Trigonal VMoP2 from first principles

This crystal was modelled from NbMoN2 (P3m1; itself made from MoN by substitution) by replacing Nb by V, then replacing N by P.

Method
We optimised the atoms and lattice with plane-wave r2SCAN in VASP, keeping the symmetry. For comparison we relaxed it with the machine-learned potential PET-OMat-S and LDA (VASP).

Computing times, on virtual CPUs of a shared server
Method | k-points | One run
r2SCAN (VASP) | 14×14×3 | not given
r2SCAN (GPAW) | 14×14×3 | 5 min on 8 CPUs
LDA (VASP) | 14×14×3 | not given
LAK (VASP) | 14×14×3 | not given
PET-OMat-S | n/a | under 1 s on 1 CPU
One run is the wall time to compute the 8-atom cell from scratch, at fixed geometry with those k-points, plus any analysis of its bands, orbitals and charges, which differs between methods.

The density of states is a broadened average over interpolated bands, and can be 20% or more from the value at the Fermi level itself. The formation energy's elemental references include orthorhombic P.

Properties
Property | r2SCAN | PET-OMat-S | LDA
Formation energy (eV/atom) | −0.773 | −0.735 | −0.838
Volume per atom (Å³) | 13.87 | 13.91 | 13.36
Bulk modulus (GPa) | n/a | 185 | n/a
Density of states at E_F (states/eV per atom) | 0.52 | n/a | 0.52

It has no band gap in r2SCAN, and the states at the Fermi level are mainly V d and Mo d.

Stability
At 0 K, PET-OMat-S finds no imaginary vibration in a supercell of 32 atoms.

Structure
The crystal is trigonal (P3m1). Its primitive cell in POSCAR format:
VMoP2
1.0
2.7606 0 -1.5938
-2.7606 0 -1.5938
0 12.6113 0
P V Mo
4 2 2
Direct
0.3333 0.6667 0.6261
0.6667 0.3333 0.3666
0.6667 0.3333 0.1245
0.3333 0.6667 0.8816
0 0 0.248
0 0 0.0023
0 0 0.7528
0 0 0.4981